Trigonal Ba3Sc2ZrS9 from first principles

This crystal was built from Ba3Sc2ZrO9 (P-3m1) by replacing O by S.

How was it computed?
r2SCAN: meta-GGA DFT (our DFT code), gave the structure
HSE06: hybrid DFT (our DFT code), relaxed for itself
PBEsol: plane-wave DFT (our DFT code), relaxed for itself

Computing times, on virtual CPUs of a shared AMD EPYC server
Method | k-points | One run
r2SCAN (our DFT code) | 6×6×5 | 2.7 min on 1 CPU
PBEsol (our DFT code) | 6×6×5 | 59 s on 1 CPU
MS-PBEl (VASP) | 6×6×5 | not given
r2SCAN (our DFT code, second run) | 6×6×5 | 69 s on 1 CPU
HSE06 (our DFT code) | 6×6×5 | 2.6 min on 12 CPUs
One run is the wall time to compute the 15-atom cell from scratch, at fixed geometry with those k-points, plus any analysis of its bands, orbitals and charges, which differs between methods.

The formation energy's elemental references include the S8 molecule. HSE06 tends to make a metal's bands too wide and its moments too large, so a GGA is often nearer to measurement. The density of states is a broadened average over interpolated bands, and can be 20% or more from the value at the Fermi level itself.

Where are the atoms?
The crystal is trigonal (P-3m1). Its primitive cell in fractional coordinates:
a, b, c = 7.084, 7.084, 8.692 Å; α, β, γ = 90°, 90°, 120°
S 0.5 0 0
S 0 0.5 0
S 0.5 0.5 0
S 0.1671 0.8329 0.6665
S 0.8329 0.1671 0.3335
S 0.1671 0.3341 0.6665
S 0.8329 0.6659 0.3335
S 0.6659 0.8329 0.6665
S 0.3341 0.1671 0.3335
Sc 0.3333 0.6667 0.8368
Sc 0.6667 0.3333 0.1632
Zr 0 0 0.5
Ba 0 0 0
Ba 0.3333 0.6667 0.3295
Ba 0.6667 0.3333 0.6705

What is known of its stability?
At 0 K, r2SCAN finds no imaginary vibration at the zone centre, though PBEsol finds a vibration that is very soft or unstable.

What does the calculation predict?
Property | Method and value
Formation energy (eV/atom) | r2SCAN gives −2.042, HSE06 gives −1.892, PBEsol gives −1.806
Volume per atom (Å³) | r2SCAN gives 25.18, HSE06 gives 24.98, PBEsol gives 24.24
Bulk modulus (GPa) | PBEsol gives 68
Density of states within 0.4 eV of E_F (states/eV per atom) | r2SCAN gives 0.55, HSE06 gives 0.45, PBEsol gives 0.54
Shear modulus (GPa) | PBEsol gives 29
Debye temperature from elasticity (K) | PBEsol gives 308

It has no band gap in r2SCAN, and the states at the Fermi level are mainly S p. It has none in HSE06 either.